Relaxed structures: SrBe2PAs

In SrBe2PAs, every Sr atom was replaced by Ca or Ba. Each began in the structure of SrBe2PAs, and the atoms and the lattice relaxed within its symmetry.

SrBe2PAs (I4mm), relaxed in PBEsol+D3(BJ) (GPAW):
{"group": "I4mm", "cell": {"a": 3.664, "c": 12.321}, "sites": [["As", "2a", 0, 0, 0.6473], ["Be", "4b", 0, 0.5, 0.2578], ["P", "2a", 0, 0, 0.3591], ["Sr", "2a", 0, 0, 0.9998]]}

CaBe2PAs (I4mm), relaxed in HSE06 (VASP):
{"group": "I4mm", "cell": {"a": 3.648, "c": 12.367}, "sites": [["As", "2a", 0, 0, 0.6458], ["Be", "4b", 0, 0.5, 0.2577], ["Ca", "2a", 0, 0, 0.0002], ["P", "2a", 0, 0, 0.3603]]}

CaBe2PAs (I4mm), relaxed in PBEsol+D3(BJ) (GPAW):
{"group": "I4mm", "cell": {"a": 3.588, "c": 12.03}, "sites": [["As", "2a", 0, 0, 0.642], ["Be", "4b", 0, 0.5, 0.2582], ["Ca", "2a", 0, 0, 0.9995], ["P", "2a", 0, 0, 0.3641]]}

BaBe2PAs (I4mm), relaxed in PBEsol+D3(BJ) (GPAW):
{"group": "I4mm", "cell": {"a": 3.735, "c": 12.679}, "sites": [["As", "2a", 0, 0, 0.6527], ["Ba", "2a", 0, 0, 0.9996], ["Be", "4b", 0, 0.5, 0.2577], ["P", "2a", 0, 0, 0.354]]}

CaBe2PAs (I4mm), held on the lattice of SrBe2PAs, relaxed in HSE06 (VASP):
{"group": "I4mm", "cell": {"a": 3.722, "c": 12.663}, "sites": [["As", "2a", 0, 0, 0.648], ["Be", "4b", 0, 0.5, 0.2576], ["Ca", "2a", 0, 0, 0.0005], ["P", "2a", 0, 0, 0.3581]]}

CaBe2PAs (I4mm), held on the lattice of SrBe2PAs, relaxed in PBEsol+D3(BJ) (GPAW):
{"group": "I4mm", "cell": {"a": 3.663, "c": 12.323}, "sites": [["As", "2a", 0, 0, 0.6443], ["Be", "4b", 0, 0.5, 0.2581], ["Ca", "2a", 0, 0, 0.9995], ["P", "2a", 0, 0, 0.362]]}
